Relaxed structures: Sc8P3S4

In Sc8P3S4, one P atom in 6 (site 2 of 2) was replaced by As or Se. All runs used one cell of 30 atoms, in which the atoms and the lattice relaxed.

Sc8P3S4 (C2/m), relaxed in r2SCAN:
{"group": "C2/m", "cell": {"a": 10.419, "b": 10.439, "c": 7.369, "beta": 134.85}, "sites": [["P", "2a", 0, 0, 0], ["P", "4f", 0.25, 0.25, 0.5], ["S", "2b", 0, 0.5, 0], ["S", "2d", 0, 0.5, 0.5], ["S", "4e", 0.25, 0.25, 0], ["Sc", "4g", 0, 0.2466, 0], ["Sc", "4h", 0, 0.2525, 0.5], ["Sc", "4i", 0.2488, 0.5, 0.9927], ["Sc", "4i", 0.2491, 0, 0.4965]]}

Sc8P3S4 (C2/m), relaxed in PBEsol:
{"group": "C2/m", "cell": {"a": 10.301, "b": 10.318, "c": 7.286, "beta": 134.88}, "sites": [["P", "2a", 0, 0, 0], ["P", "4f", 0.25, 0.25, 0.5], ["S", "2b", 0, 0.5, 0], ["S", "2d", 0, 0.5, 0.5], ["S", "4e", 0.25, 0.25, 0], ["Sc", "4g", 0, 0.2475, 0], ["Sc", "4h", 0, 0.2531, 0.5], ["Sc", "4i", 0.2474, 0.5, 0.9914], ["Sc", "4i", 0.2495, 0.5, 0.5022]]}

As substituting for P (site 2 of 2) in Sc8P3S4 (C2/m), 1 in 6, relaxed in r2SCAN:
30
Lattice="-0.0061 -5.2348 -5.2389 -0.014 5.2314 -5.2355 10.4456 -0.0079 0.0039" pbc="T T T"
Sc 2.569 -0.007 -10.434
Sc 2.605 -2.595 -7.856
Sc 0.001 -0.04 -7.875
S 2.601 -0.008 -7.855
Sc 2.639 2.578 -7.854
Sc 5.199 -0.008 -7.834
Sc -0.008 -2.656 -5.28
Sc 2.632 -0.005 -5.276
S 2.605 -2.622 -5.237
Sc 5.215 -2.585 -5.239
S 7.825 -2.623 -5.235
S -0.01 -0.002 -5.237
P 5.213 -0.006 -5.235
Sc 7.794 -0.006 -5.194
S 2.601 2.612 -5.236
Sc 5.211 2.573 -5.231
S 7.821 2.61 -5.234
Sc -0.012 2.653 -5.195
As -0.003 -2.617 -2.619
P 5.22 -2.621 -2.618
Sc 7.787 -2.59 -2.616
Sc 5.227 -0.004 -2.636
S 7.824 -0.003 -2.615
Sc 10.425 0.028 -2.595
P -0.007 2.616 -2.618
P 5.216 2.612 -2.616
Sc 7.821 2.584 -2.615
P 0 0 0
S 5.223 -0.004 0.002
Sc 7.857 -0.005 -0.037

As substituting for P (site 2 of 2) in Sc8P3S4 (C2/m), 1 in 6, relaxed in PBEsol:
30
Lattice="-0.0039 -5.1733 -5.1766 -0.0128 5.1707 -5.1739 10.3263 -0.0089 0.0007" pbc="T T T"
Sc 2.55 -0.007 -10.303
Sc 2.577 -2.559 -7.763
Sc 0.01 -0.039 -7.775
S 2.574 -0.008 -7.763
Sc 5.135 -0.008 -7.75
Sc 2.611 2.542 -7.762
Sc -0.006 -2.615 -5.218
S 2.577 -2.592 -5.176
Sc 5.157 -2.565 -5.178
S 7.738 -2.592 -5.175
S -0.008 -0.001 -5.175
Sc 2.594 -0.006 -5.222
P 5.155 -0.006 -5.175
S 2.572 2.58 -5.175
Sc 5.153 2.553 -5.172
S 7.733 2.58 -5.174
Sc 7.715 -0.005 -5.127
Sc -0.011 2.612 -5.133
As -0.002 -2.587 -2.588
P 5.161 -2.591 -2.588
Sc 7.699 -2.554 -2.588
Sc 5.174 -0.004 -2.6
S 7.736 -0.003 -2.587
Sc 10.3 0.028 -2.575
Sc 7.732 2.548 -2.587
P -0.006 2.585 -2.587
P 5.157 2.581 -2.587
P 0 0 0
S 5.163 -0.004 0
Sc 7.759 -0.004 -0.046

Se substituting for P (site 2 of 2) in Sc8P3S4 (C2/m), 1 in 6, relaxed in r2SCAN:
30
Lattice="-0.0096 -5.2371 -5.2391 -0.0118 5.2297 -5.2317 10.4458 -0.0022 0.0052" pbc="T T T"
Sc 2.564 -0.007 -10.432
Sc 2.601 -2.587 -7.854
Sc 0.006 -0.076 -7.876
S 2.595 -0.003 -7.851
Sc 5.189 -0.008 -7.831
Sc 2.676 2.575 -7.849
Sc -0.011 -2.665 -5.335
Sc 2.628 -0.003 -5.271
S 2.595 -2.619 -5.226
Sc 5.213 -2.584 -5.244
S 7.83 -2.623 -5.224
S -0.011 -0.004 -5.235
P 5.212 -0.005 -5.233
Sc 7.796 -0.006 -5.195
S 2.595 2.613 -5.242
Sc 5.212 2.574 -5.222
S 7.829 2.609 -5.24
Sc -0.011 2.658 -5.135
Se -0.005 -2.619 -2.62
P 5.218 -2.62 -2.617
Sc 7.748 -2.584 -2.616
Sc 5.236 -0.001 -2.634
S 7.829 -0.007 -2.614
Sc 10.418 0.066 -2.589
P -0.006 2.615 -2.616
P 5.217 2.614 -2.613
Sc 7.823 2.577 -2.612
P 0 0 0
S 5.223 -0.001 0.003
Sc 7.861 -0.002 -0.034

Se substituting for P (site 2 of 2) in Sc8P3S4 (C2/m), 1 in 6, relaxed in PBEsol:
30
Lattice="-0.0059 -5.1746 -5.1759 -0.0114 5.1699 -5.1712 10.3264 -0.0055 0.0014" pbc="T T T"
Sc 2.547 -0.008 -10.301
Sc 2.575 -2.552 -7.761
Sc 0.02 -0.066 -7.775
S 2.572 -0.006 -7.76
Sc 2.64 2.534 -7.759
Sc 5.127 -0.008 -7.748
Sc -0.007 -2.621 -5.263
S 2.569 -2.591 -5.167
Sc 5.156 -2.564 -5.182
S 7.742 -2.591 -5.166
S -0.009 -0.002 -5.174
Sc 2.592 -0.005 -5.219
P 5.155 -0.005 -5.173
S 2.567 2.581 -5.18
Sc 5.153 2.554 -5.164
S 7.74 2.581 -5.179
Sc 7.718 -0.005 -5.127
Sc -0.01 2.616 -5.084
Se -0.003 -2.587 -2.588
P 5.16 -2.59 -2.587
Sc 7.67 -2.544 -2.587
Sc 5.182 -0.002 -2.598
S 7.737 -0.004 -2.586
Sc 10.289 0.056 -2.571
Sc 7.734 2.541 -2.584
P -0.006 2.585 -2.586
P 5.157 2.582 -2.585
P 0 0 0
S 5.163 -0.003 0.001
Sc 7.762 -0.003 -0.045
